Hexagonal Mn6RuPt from first principles

Mn6RuPt was built from Mn6RuNi (P-6m2; itself made from Mn3Ir by substitution) by replacing Ni by Pt.

The geometry is from PBEsol (VASP, 500 eV cutoff) under symmetry constraints. Values from the machine-learned potential SevenNet-l3i5 follow a separate relaxation.

Computing times, on virtual CPUs of a shared server
Method | k-points | One run
PBEsol (VASP) | 9×9×10 | not given
rSCAN (Quantum ESPRESSO) | 9×9×10 | 14 min on 8 CPUs
SevenNet-l3i5 | n/a | under 1 s on 1 CPU
One run is the wall time to compute the 8-atom cell from scratch, at fixed geometry with those k-points, plus any analysis of its bands, orbitals and charges, which differs between methods.

The properties listed below are for a state with no moment on Mn. The formation energy's elemental references include antiferromagnetic fcc Mn. The density of states is a broadened average over interpolated bands, and can be 20% or more from the value at the Fermi level itself.

The crystal is hexagonal (P-6m2). Its primitive cell in JSON:
{"lattice_angstrom": [[5.1163, 0.0, 0.0], [-2.5581, 4.4308, 0.0], [0.0, 0.0, 3.9918]], "species": ["Mn", "Mn", "Mn", "Mn", "Mn", "Mn", "Pt", "Ru"], "fractional": [[0.1554, 0.3108, 0.5], [0.6892, 0.8446, 0.5], [0.1554, 0.8446, 0.5], [0.8458, 0.6915, 0.0], [0.3085, 0.1542, 0.0], [0.8458, 0.1542, 0.0], [0.6667, 0.3333, 0.5], [0.3333, 0.6667, 0.0]]}

Method | Formation energy (eV/atom) | Volume per atom (Å³) | Bulk modulus (GPa) | Density of states at E_F (states/eV per atom)
PBEsol | −0.119 | 11.31 | n/a | 1.11
SevenNet-l3i5 | −0.139 | 11.82 | 367 | n/a

It has no band gap in PBEsol, and the states at the Fermi level are mainly Mn d.

At 0 K, SevenNet-l3i5 finds no imaginary vibration in a supercell of 64 atoms.